Relaxed structures: Li2Se

In Li2Se, one Se atom in 16 was replaced by Cl, As or I. All runs used one cell of 48 atoms, in which the atoms and the lattice relaxed.

Li2Se (Fm-3m), relaxed in r2SCAN+D4 (our DFT code):
{"group": "Fm-3m", "cell": {"a": 5.964}, "sites": [["Li", "8c", 0.25, 0.25, 0.25], ["Se", "4a", 0, 0, 0]]}

Cl substituting for Se in Li2Se (Fm-3m), 1 in 16, spin-polarized, relaxed in r2SCAN (our DFT code):
{"group": "Im-3m", "cell": {"a": 11.97}, "sites": [["Cl", "2a", 0, 0, 0], ["Li", "16f", 0.1318, 0.1318, 0.1318], ["Li", "48k", 0.1245, 0.3746, 0.3746], ["Se", "6b", 0, 0, 0.5], ["Se", "24h", 0, 0.2492, 0.2492]]}

Cl substituting for Se in Li2Se (Fm-3m), 1 in 16, spin-polarized, relaxed in PBE (GPAW):
{"group": "Im-3m", "cell": {"a": 12.052}, "sites": [["Cl", "2a", 0, 0, 0], ["Li", "16f", 0.1317, 0.1317, 0.1317], ["Li", "48k", 0.1245, 0.3747, 0.3747], ["Se", "6b", 0, 0, 0.5], ["Se", "24h", 0, 0.2493, 0.2493]]}

Cl substituting for Se in Li2Se (Fm-3m), 1 in 16, spin-polarized, relaxed in LDA (our DFT code):
{"group": "Im-3m", "cell": {"a": 11.693}, "sites": [["Cl", "2a", 0, 0, 0], ["Li", "16f", 0.131, 0.131, 0.131], ["Li", "48k", 0.1246, 0.3745, 0.3745], ["Se", "6b", 0, 0, 0.5], ["Se", "24h", 0, 0.2493, 0.2493]]}

Cl substituting for Se in Li2Se (Fm-3m), 1 in 16, spin-polarized, relaxed in r2SCAN+D4 (our DFT code):
{"group": "Im-3m", "cell": {"a": 11.928}, "sites": [["Cl", "2a", 0, 0, 0], ["Li", "16f", 0.1317, 0.1317, 0.1317], ["Li", "48k", 0.1245, 0.3746, 0.3746], ["Se", "6b", 0, 0, 0.5], ["Se", "24h", 0, 0.2492, 0.2492]]}

As substituting for Se in Li2Se (Fm-3m), 1 in 16, spin-polarized, relaxed in r2SCAN (our DFT code):
{"group": "Im-3m", "cell": {"a": 11.986}, "sites": [["As", "2a", 0, 0, 0], ["Li", "16f", 0.1258, 0.1258, 0.1258], ["Li", "48k", 0.1247, 0.1247, 0.3749], ["Se", "6b", 0, 0, 0.5], ["Se", "24h", 0, 0.2505, 0.2505]]}

As substituting for Se in Li2Se (Fm-3m), 1 in 16, spin-polarized, relaxed in PBE (GPAW):
{"group": "Im-3m", "cell": {"a": 12.052}, "sites": [["As", "2a", 0, 0, 0], ["Li", "16f", 0.1257, 0.1257, 0.1257], ["Li", "48k", 0.1247, 0.1247, 0.3749], ["Se", "6b", 0, 0, 0.5], ["Se", "24h", 0, 0.2505, 0.2505]]}

As substituting for Se in Li2Se (Fm-3m), 1 in 16, spin-polarized, relaxed in LDA (our DFT code):
{"group": "Im-3m", "cell": {"a": 11.71}, "sites": [["As", "2a", 0, 0, 0], ["Li", "16f", 0.1255, 0.1255, 0.1255], ["Li", "48k", 0.1247, 0.1247, 0.3748], ["Se", "6b", 0, 0, 0.5], ["Se", "24h", 0, 0.2505, 0.2505]]}

As substituting for Se in Li2Se (Fm-3m), 1 in 16, spin-polarized, relaxed in r2SCAN+D4 (our DFT code):
{"group": "Im-3m", "cell": {"a": 11.944}, "sites": [["As", "2a", 0, 0, 0], ["Li", "16f", 0.1258, 0.1258, 0.1258], ["Li", "48k", 0.1247, 0.1247, 0.3749], ["Se", "6b", 0, 0, 0.5], ["Se", "24h", 0, 0.2505, 0.2505]]}

I substituting for Se in Li2Se (Fm-3m), 1 in 16, spin-polarized, relaxed in r2SCAN (our DFT code):
{"group": "Im-3m", "cell": {"a": 12.05}, "sites": [["I", "2a", 0, 0, 0], ["Li", "16f", 0.1392, 0.1392, 0.1392], ["Li", "48k", 0.1235, 0.3748, 0.3748], ["Se", "6b", 0, 0, 0.5], ["Se", "24h", 0, 0.2509, 0.2509]]}

I substituting for Se in Li2Se (Fm-3m), 1 in 16, spin-polarized, relaxed in PBE (GPAW):
{"group": "Im-3m", "cell": {"a": 12.129}, "sites": [["I", "2a", 0, 0, 0], ["Li", "16f", 0.1393, 0.1393, 0.1393], ["Li", "48k", 0.1235, 0.3749, 0.3749], ["Se", "6b", 0, 0, 0.5], ["Se", "24h", 0, 0.251, 0.251]]}

I substituting for Se in Li2Se (Fm-3m), 1 in 16, spin-polarized, relaxed in LDA (our DFT code):
{"group": "Im-3m", "cell": {"a": 11.768}, "sites": [["I", "2a", 0, 0, 0], ["Li", "16f", 0.1386, 0.1386, 0.1386], ["Li", "48k", 0.1237, 0.3749, 0.3749], ["Se", "6b", 0, 0, 0.5], ["Se", "24h", 0, 0.2509, 0.2509]]}

I substituting for Se in Li2Se (Fm-3m), 1 in 16, spin-polarized, relaxed in r2SCAN+D4 (our DFT code):
{"group": "Im-3m", "cell": {"a": 12.006}, "sites": [["I", "2a", 0, 0, 0], ["Li", "16f", 0.139, 0.139, 0.139], ["Li", "48k", 0.1236, 0.3748, 0.3748], ["Se", "6b", 0, 0, 0.5], ["Se", "24h", 0, 0.2509, 0.2509]]}
